Ru3Ag2Co7 (P3m1)

This crystal was modelled from Ru3Rh2Co7 (P3m1; itself made from Co by substitution) by replacing Rh by Al, then replacing Al by Ag.

How was it computed?
Quantum ESPRESSO relaxed the cell in PBEsol, with GBRV 1.5 ultrasoft PBEsol pseudopotentials, cutoffs of 50 Ry for the orbitals and 400 Ry for the density, and Gaussian smearing of 0.1 eV. A copy was also relaxed with the machine-learned potential PET-OMat-S.

Computing times, on virtual CPUs of a shared Intel Xeon server
Method | k-points | One run
PBEsol (Quantum ESPRESSO) | 14×14×2 | 8.6 min on 16 CPUs
r2SCAN (VASP) | 14×14×2 | not given
r2SCAN-L (VASP) | 14×14×2 | not given
PET-OMat-S | n/a | under 1 s on 1 CPU
PBEsol+DMFT (w2dynamics) | 14×14×2 | not given
One run is the wall time to compute the 12-atom cell from scratch, at fixed geometry with those k-points, plus any analysis of its bands, orbitals and charges, which differs between methods. DMFT's k-points and times are for primitive cells, which can have fewer atoms, and one run covers its bands and all the iterations of its loop.

The spins were started parallel, and another order may lie lower.

What does the calculation predict?
Property | PBEsol | PET-OMat-S
Formation energy (eV/atom) | 0.231 | 0.216
Spin moment per atom (μB) | 0.88 | n/a
Volume per atom (Å³) | 12.32 | 12.88
Bulk modulus (GPa) | n/a | 165

It has no band gap in PBEsol, and the states at the Fermi level are mainly Co d and Ru d. Dynamical mean-field theory (PBEsol+DMFT in w2dynamics; U = 7.3 eV and J = 0.88 eV on Co d; U = 4.7 eV and J = 0.62 eV on Ru d) describes the paramagnet at 600 K. Such results depend on U and J. The paramagnet is a metal whose quasiparticles are damped, so its mass enhancement is rough. It has a mass enhancement of 2.3 and unscreened d moments of up to 1.0 μB.

What is known of its stability?
At 0 K, PET-OMat-S finds no imaginary vibration at the zone centre. In PBEsol it is unstable against its elements.

Where are the atoms?
data_Ru3Ag2Co7
_symmetry_space_group_name_H-M 'P3m1'
_symmetry_Int_Tables_number 156
_cell_length_a 2.618
_cell_length_b 2.618
_cell_length_c 24.908
_cell_angle_alpha 90
_cell_angle_beta 90
_cell_angle_gamma 120
loop_
_atom_site_label
_atom_site_fract_x
_atom_site_fract_y
_atom_site_fract_z
Co1 0.6667 0.3333 0.1298
Co2 0.6667 0.3333 0.2885
Co3 0.6667 0.3333 0.4715
Co4 0.3333 0.6667 0.546
Co5 0.6667 0.3333 0.6234
Co6 0.3333 0.6667 0.8723
Co7 0.6667 0.3333 0.9467
Ru1 0.3333 0.6667 0.2091
Ru2 0.3333 0.6667 0.7051
Ru3 0.6667 0.3333 0.7894
Ag1 0.3333 0.6667 0.0384
Ag2 0.3333 0.6667 0.3799